Relaxed structures: Zn2MnPN4

In Zn2MnPN4, one Zn atom in 8 was replaced by Al or In. All runs used one cell of 32 atoms, in which the atoms and the lattice relaxed.

Al substituting for Zn in Zn2MnPN4 (Fmm2), 1 in 8, spin-polarized, relaxed in r2SCAN:
32
Lattice="4.4951 -4.4962 0 -2.2491 -6.7458 -4.2267 6.7441 2.2496 -4.2266" pbc="T T T"
P 6.716 -6.734 -8.431
N 7.642 -5.732 -7.461
Zn 6.726 -8.991 -6.344
Zn 4.462 -6.75 -6.339
Zn 8.99 -6.744 -6.344
Al 6.743 -4.496 -6.345
N 5.504 -5.39 -5.231
N 7.983 -3.602 -5.231
N 3.528 -8.046 -5.102
N 0.978 -5.479 -5.127
N 3.515 -3.518 -5.15
N 5.476 -0.978 -5.149
P 4.504 -4.478 -4.252
P 8.982 -4.514 -4.252
Mn 2.266 -6.736 -4.23
P 0.025 -4.508 -4.204
Mn 2.259 -2.257 -4.212
Mn 11.22 -2.255 -4.232
Mn 6.732 -2.239 -4.216
N 3.563 -5.471 -3.341
N 0.993 -3.53 -3.308
N 5.468 -3.517 -3.324
N 3.524 -0.976 -3.322
N 7.996 -0.968 -3.31
N 5.429 0.977 -3.341
N -0.901 -5.51 -3.235
Zn 2.28 -4.491 -2.112
Zn 0.015 -2.251 -2.117
Zn 4.496 -2.248 -2.102
Zn 2.248 0.001 -2.114
N 3.214 -3.195 -0.876
N 1.268 -1.266 -0.9

Al substituting for Zn in Zn2MnPN4 (Fmm2), 1 in 8, spin-polarized, relaxed in PBEsol:
32
Lattice="4.4662 -4.467 -0.0001 -2.2363 -6.7038 -4.2209 6.7027 2.2368 -4.221" pbc="T T T"
P 6.676 -6.693 -8.423
N 7.612 -5.688 -7.463
Zn 6.684 -8.934 -6.334
Zn 4.434 -6.707 -6.332
Al 6.7 -4.466 -6.337
Zn 4.467 -2.233 -6.332
N 5.475 -5.374 -5.213
N 7.925 -3.559 -5.213
N 3.491 -7.978 -5.096
N 0.985 -5.458 -5.115
N 3.478 -3.481 -5.134
N 5.456 -0.984 -5.133
Mn 2.249 -6.696 -4.22
P 0.022 -4.476 -4.202
P 4.473 -4.45 -4.243
P 8.927 -4.482 -4.242
Mn 2.242 -2.238 -4.212
Mn 6.692 -2.228 -4.213
Mn 11.151 -2.237 -4.22
N 3.522 -5.449 -3.338
N 0.998 -3.491 -3.311
N 5.447 -3.482 -3.324
N 3.487 -0.983 -3.324
N 7.935 -0.975 -3.312
N 5.412 0.984 -3.338
N -0.915 -5.481 -3.242
Zn 2.264 -4.462 -2.111
Zn 0.014 -2.235 -2.113
Zn 4.467 -2.233 -2.102
Zn 2.234 0.001 -2.11
N 3.207 -3.191 -0.875
N 1.247 -1.244 -0.894

Al substituting for Zn in Zn2MnPN4 (Fmm2), 1 in 8, spin-polarized, relaxed in r2SCAN+rVV10:
32
Lattice="4.4863 -4.4874 0 -2.2452 -6.7331 -4.2134 6.7315 2.2457 -4.2133" pbc="T T T"
P 6.704 -6.721 -8.404
N 7.63 -5.719 -7.439
Zn 6.714 -8.973 -6.323
Zn 4.452 -6.737 -6.319
Zn 8.973 -6.731 -6.325
Al 6.73 -4.487 -6.325
N 5.493 -5.381 -5.215
N 7.967 -3.592 -5.215
N 3.519 -8.029 -5.088
N 0.978 -5.47 -5.112
N 3.507 -3.509 -5.134
N 5.467 -0.978 -5.134
Mn 2.261 -6.724 -4.217
P 0.025 -4.498 -4.191
P 4.495 -4.469 -4.238
P 8.965 -4.505 -4.238
Mn 2.252 -2.251 -4.201
Mn 11.199 -2.25 -4.217
Mn 6.721 -2.236 -4.201
N 3.553 -5.462 -3.329
N 0.993 -3.521 -3.297
N 5.459 -3.51 -3.311
N 3.515 -0.976 -3.311
N 7.981 -0.966 -3.297
N 5.42 0.976 -3.329
N -0.901 -5.5 -3.225
Zn 2.276 -4.482 -2.105
Zn 0.014 -2.246 -2.11
Zn 4.487 -2.243 -2.096
Zn 2.244 0.001 -2.106
N 3.209 -3.19 -0.875
N 1.265 -1.262 -0.898

In substituting for Zn in Zn2MnPN4 (Fmm2), 1 in 8, spin-polarized, relaxed in r2SCAN:
32
Lattice="4.5191 -4.5193 0.0001 -2.2591 -6.7784 -4.2979 6.7781 2.2591 -4.298" pbc="T T T"
N 5.83 -7.733 -7.663
Zn 4.519 -6.789 -6.459
Zn 2.273 -4.508 -6.445
In 6.779 -4.519 -6.445
Zn 4.519 -2.26 -6.426
N 3.557 -8.065 -5.258
N 0.972 -5.486 -5.232
N 5.456 -5.548 -5.161
N 3.548 -3.549 -5.209
N 8.101 -3.491 -5.161
N 5.489 -0.97 -5.209
Mn 2.294 -6.765 -4.376
P 4.518 -9.024 -4.332
P 4.495 -4.522 -4.266
P 4.543 0.003 -4.265
Mn 2.269 -2.295 -4.214
Mn 6.769 -2.224 -4.214
N 1.031 -8.098 -3.435
N -1.03 -5.459 -3.435
N 3.528 -5.501 -3.359
N 0.949 -3.565 -3.364
N 5.488 -3.555 -3.367
N 3.55 -0.964 -3.367
N 5.51 0.982 -3.359
Zn 2.26 -4.509 -2.161
Zn 4.519 -2.26 -2.158
Zn -0.014 -2.271 -2.147
Zn 2.259 0 -2.149
N 3.222 -3.233 -0.96
N 1.288 -1.292 -0.934
Mn 4.485 -4.533 -0.078
P 2.261 -2.274 -0.034

In substituting for Zn in Zn2MnPN4 (Fmm2), 1 in 8, spin-polarized, relaxed in PBEsol:
32
Lattice="4.4899 -4.4899 0 -2.2468 -6.7368 -4.2898 6.7368 2.2469 -4.29" pbc="T T T"
N 5.778 -7.699 -7.654
Zn 4.486 -6.748 -6.448
Zn 2.256 -4.482 -6.432
In 6.735 -4.489 -6.433
Zn 4.49 -2.244 -6.411
N 3.516 -7.998 -5.242
N 0.976 -5.465 -5.217
N 3.511 -3.513 -5.195
N 5.47 -0.975 -5.195
N 5.431 -5.53 -5.143
N 8.04 -3.449 -5.143
Mn 2.274 -6.721 -4.359
P 4.488 -8.964 -4.325
P 4.465 -4.493 -4.257
P 4.515 0.004 -4.257
Mn 2.256 -2.279 -4.214
Mn 6.725 -2.21 -4.214
N 1.037 -8.04 -3.435
N 3.492 -5.479 -3.357
N -1.04 -5.433 -3.435
N 0.956 -3.527 -3.364
N 5.467 -3.518 -3.368
N 3.514 -0.971 -3.369
N 5.489 0.99 -3.357
Zn 2.247 -4.477 -2.158
Zn 4.49 -2.244 -2.155
Zn 6.735 -4.489 -2.146
Zn -0.012 -2.254 -2.142
N 3.218 -3.228 -0.952
N 1.268 -1.27 -0.927
Mn 4.46 -4.505 -0.069
P 2.246 -2.262 -0.035

In substituting for Zn in Zn2MnPN4 (Fmm2), 1 in 8, spin-polarized, relaxed in r2SCAN+rVV10:
32
Lattice="4.5112 -4.5108 0 -2.2554 -6.7661 -4.2811 6.7665 2.2552 -4.281" pbc="T T T"
N 5.819 -7.719 -7.631
Zn 4.512 -6.776 -6.433
Zn 2.27 -4.499 -6.419
In 6.767 -4.511 -6.42
Zn 4.511 -2.255 -6.401
N 3.549 -8.048 -5.24
N 0.971 -5.478 -5.213
N 3.541 -3.541 -5.189
N 5.481 -0.97 -5.189
N 5.447 -5.54 -5.139
N 8.086 -3.482 -5.139
Mn 2.29 -6.752 -4.361
P 4.509 -9.007 -4.316
P 4.487 -4.514 -4.248
Mn 2.266 -2.291 -4.195
Mn 6.757 -2.22 -4.195
P 4.535 0.003 -4.248
N 1.032 -8.082 -3.422
N -1.032 -5.45 -3.422
N 5.479 -3.547 -3.352
N 3.543 -0.963 -3.352
N 3.519 -5.493 -3.344
N 0.947 -3.558 -3.35
N 5.503 0.982 -3.344
Zn 2.255 -4.501 -2.152
Zn -0.014 -2.267 -2.138
Zn 4.511 -2.255 -2.15
Zn 2.256 0 -2.141
N 3.218 -3.229 -0.959
N 1.284 -1.288 -0.932
Mn 4.477 -4.525 -0.08
P 2.257 -2.27 -0.035
